Relaxed structures: SnO2

In SnO2, every Sn atom was replaced by V, Ge or Hf. Each began in the structure of SnO2, and the atoms and the lattice relaxed within its symmetry.

SnO2 (P42/mnm), relaxed in AM05 (SIESTA):
{"group": "P4_2/mnm", "cell": {"a": 4.796, "c": 3.251}, "sites": [["O", "4f", 0.1926, 0.8074, 0.5], ["Sn", "2a", 0, 0, 0]]}

VO2 (P42/mnm), relaxed in LDA (VASP):
{"group": "P4_2/mnm", "cell": {"a": 4.534, "c": 2.723}, "sites": [["O", "4f", 0.203, 0.797, 0.5], ["V", "2a", 0, 0, 0]]}

HfO2 (P42/mnm), relaxed in AM05 (SIESTA):
{"group": "P4_2/mnm", "cell": {"a": 4.817, "c": 3.208}, "sites": [["Hf", "2a", 0, 0, 0], ["O", "4f", 0.1945, 0.8055, 0.5]]}

VO2 (P42/mnm), held on the lattice of SnO2, spin-polarized, relaxed in LDA (VASP):
{"group": "P4_2/mnm", "cell": {"a": 4.73, "c": 3.199}, "sites": [["O", "4f", 0.1868, 0.8132, 0.5], ["V", "2a", 0, 0, 0]]}
